Relaxed structures: Co3NiCu4

Biaxial strain was applied to Co3NiCu4 in the (100) plane. Positive strain is tensile. Indices refer to the conventional cell of the ordered crystal (C2). The atoms and the rest of the lattice relaxed, so that the only stress is the imposed one.

Co3NiCu4 (C2), -1% biaxial strain in the (100) plane, spin-polarized, relaxed in PBEsol (VASP):
{"group": "C2", "cell": {"a": 4.989, "b": 9.797, "c": 4.266, "beta": 124.81}, "sites": [["Co", "2a", 0, 0.2501, 0], ["Co", "2a", 0, 0.4973, 0], ["Co", "2b", 0, 0.1233, 0.5], ["Cu", "2a", 0, 0.7508, 0], ["Cu", "2b", 0, 0.3751, 0.5], ["Cu", "2b", 0, 0.6244, 0.5], ["Cu", "2b", 0, 0.8755, 0.5], ["Ni", "2a", 0, 0.0035, 0]]}

Co3NiCu4 (C2), -0.5% biaxial strain in the (100) plane, spin-polarized, relaxed in PBEsol (VASP):
{"group": "C2", "cell": {"a": 4.985, "b": 9.846, "c": 4.287, "beta": 125.03}, "sites": [["Co", "2a", 0, 0.2501, 0], ["Co", "2a", 0, 0.4974, 0], ["Co", "2b", 0, 0.123, 0.5], ["Cu", "2a", 0, 0.7508, 0], ["Cu", "2b", 0, 0.3751, 0.5], ["Cu", "2b", 0, 0.6245, 0.5], ["Cu", "2b", 0, 0.8755, 0.5], ["Ni", "2a", 0, 0.0036, 0]]}

Co3NiCu4 (C2), +0.5% biaxial strain in the (100) plane, spin-polarized, relaxed in PBEsol (VASP):
{"group": "C2", "cell": {"a": 4.98, "b": 9.945, "c": 4.304, "beta": 124.98}, "sites": [["Co", "2a", 0, 0.5023, 0], ["Co", "2a", 0, 0.75, 0], ["Co", "2b", 0, 0.3775, 0.5], ["Cu", "2a", 0, 0.2492, 0], ["Cu", "2b", 0, 0.1249, 0.5], ["Cu", "2b", 0, 0.6246, 0.5], ["Cu", "2b", 0, 0.8755, 0.5], ["Ni", "2a", 0, 0.9962, 0]]}

Co3NiCu4 (C2), +1% biaxial strain in the (100) plane, spin-polarized, relaxed in PBEsol (VASP):
{"group": "C2", "cell": {"a": 4.978, "b": 9.995, "c": 4.294, "beta": 124.6}, "sites": [["Co", "2a", 0, 0.5022, 0], ["Co", "2a", 0, 0.75, 0], ["Co", "2b", 0, 0.3777, 0.5], ["Cu", "2a", 0, 0.2491, 0], ["Cu", "2b", 0, 0.1248, 0.5], ["Cu", "2b", 0, 0.6246, 0.5], ["Cu", "2b", 0, 0.8754, 0.5], ["Ni", "2a", 0, 0.9961, 0]]}

Co3NiCu4 (C2), +1% biaxial strain in the (100) plane, other dimensions held, spin-polarized, relaxed in PBEsol (VASP):
{"group": "C2", "cell": {"a": 4.999, "b": 9.995, "c": 4.319, "beta": 124.9}, "sites": [["Co", "2a", 0, 0.5024, 0], ["Co", "2a", 0, 0.75, 0], ["Co", "2b", 0, 0.3776, 0.5], ["Cu", "2a", 0, 0.2492, 0], ["Cu", "2b", 0, 0.1249, 0.5], ["Cu", "2b", 0, 0.6245, 0.5], ["Cu", "2b", 0, 0.8755, 0.5], ["Ni", "2a", 0, 0.9961, 0]]}
